Relaxed structures: Y2Sc3In2N7

In Y2Sc3In2N7, every Y atom was replaced by La or Lu. Each began in the structure of Y2Sc3In2N7, and the atoms and the lattice relaxed within its symmetry.

La2Sc3In2N7 (R3m), relaxed in PBEsol:
{"group": "R3m", "cell": {"a": 3.369, "c": 57.01}, "sites": [["In", "3a", 0, 0, 0.2889], ["In", "3a", 0, 0, 0.8557], ["La", "3a", 0, 0, 0.4276], ["La", "3a", 0, 0, 0.5723], ["N", "3a", 0, 0, 0.066], ["N", "3a", 0, 0, 0.2121], ["N", "3a", 0, 0, 0.3554], ["N", "3a", 0, 0, 0.4989], ["N", "3a", 0, 0, 0.6458], ["N", "3a", 0, 0, 0.7893], ["N", "3a", 0, 0, 0.9326], ["Sc", "3a", 0, 0, 0.1447], ["Sc", "3a", 0, 0, 0.7106], ["Sc", "3a", 0, 0, 0]]}

Lu2Sc3In2N7 (R3m), relaxed in PBEsol:
{"group": "R3m", "cell": {"a": 3.263, "c": 55.079}, "sites": [["In", "3a", 0, 0, 0.1437], ["In", "3a", 0, 0, 0.7129], ["Lu", "3a", 0, 0, 0.4283], ["Lu", "3a", 0, 0, 0.5719], ["N", "3a", 0, 0, 0.0709], ["N", "3a", 0, 0, 0.2138], ["N", "3a", 0, 0, 0.3549], ["N", "3a", 0, 0, 0.5017], ["N", "3a", 0, 0, 0.6429], ["N", "3a", 0, 0, 0.7857], ["N", "3a", 0, 0, 0.93], ["Sc", "3a", 0, 0, 0.2866], ["Sc", "3a", 0, 0, 0.8571], ["Sc", "3a", 0, 0, 0.9995]]}

La2Sc3In2N7 (R3m), held on the lattice of Y2Sc3In2N7, relaxed in r2SCAN:
{"group": "R3m", "cell": {"a": 3.313, "c": 55.889}, "sites": [["In", "3a", 0, 0, 0.2892], ["In", "3a", 0, 0, 0.8555], ["La", "3a", 0, 0, 0.4276], ["La", "3a", 0, 0, 0.5724], ["N", "3a", 0, 0, 0.0656], ["N", "3a", 0, 0, 0.2117], ["N", "3a", 0, 0, 0.3553], ["N", "3a", 0, 0, 0.4991], ["N", "3a", 0, 0, 0.6457], ["N", "3a", 0, 0, 0.7896], ["N", "3a", 0, 0, 0.9331], ["Sc", "3a", 0, 0, 0.1449], ["Sc", "3a", 0, 0, 0.7104], ["Sc", "3a", 0, 0, 0]]}

La2Sc3In2N7 (R3m), held on the lattice of Y2Sc3In2N7, relaxed in PBEsol:
{"group": "R3m", "cell": {"a": 3.297, "c": 55.468}, "sites": [["In", "3a", 0, 0, 0.2891], ["In", "3a", 0, 0, 0.8556], ["La", "3a", 0, 0, 0.4276], ["La", "3a", 0, 0, 0.5724], ["N", "3a", 0, 0, 0.0656], ["N", "3a", 0, 0, 0.2119], ["N", "3a", 0, 0, 0.3553], ["N", "3a", 0, 0, 0.4989], ["N", "3a", 0, 0, 0.6459], ["N", "3a", 0, 0, 0.7896], ["N", "3a", 0, 0, 0.933], ["Sc", "3a", 0, 0, 0.1449], ["Sc", "3a", 0, 0, 0.7104], ["Sc", "3a", 0, 0, 0]]}
